Relaxed structures: In2GaAlN4

In In2GaAlN4, every Al atom was replaced by B, Sc or Sb. Each began in the structure of In2GaAlN4, and the atoms and the lattice relaxed within its symmetry.

In2GaBN4 (P3m1), unstable to distortion according to a learned potential, relaxed in PBEsol (VASP):
{"group": "P3m1", "cell": {"a": 3.222, "c": 10.691}, "sites": [["B", "1a", 0, 0, 0.7358], ["Ga", "1a", 0, 0, 0.2494], ["In", "1c", "2/3", "1/3", 0.5117], ["In", "1c", "2/3", "1/3", 0.9841], ["N", "1a", 0, 0, 0.0733], ["N", "1a", 0, 0, 0.5986], ["N", "1c", "2/3", "1/3", 0.3129], ["N", "1c", "2/3", "1/3", 0.7842]]}

In2GaScN4 (P3m1), relaxed in PBEsol (VASP):
{"group": "P3m1", "cell": {"a": 3.436, "c": 11.068}, "sites": [["Ga", "1a", 0, 0, 0.2482], ["In", "1c", "2/3", "1/3", 0.0059], ["In", "1c", "2/3", "1/3", 0.495], ["N", "1a", 0, 0, 0.0737], ["N", "1a", 0, 0, 0.5653], ["N", "1c", "2/3", "1/3", 0.2977], ["N", "1c", "2/3", "1/3", 0.8105], ["Sc", "1a", 0, 0, 0.7537]]}

In2GaScN4 (P3m1), held on the lattice of In2GaAlN4, relaxed in PBEsol (VASP):
{"group": "P3m1", "cell": {"a": 3.33, "c": 10.95}, "sites": [["Ga", "1a", 0, 0, 0.2486], ["In", "1c", "2/3", "1/3", 0.0046], ["In", "1c", "2/3", "1/3", 0.4928], ["N", "1a", 0, 0, 0.0758], ["N", "1a", 0, 0, 0.566], ["N", "1c", "2/3", "1/3", 0.2979], ["N", "1c", "2/3", "1/3", 0.812], ["Sc", "1a", 0, 0, 0.7523]]}
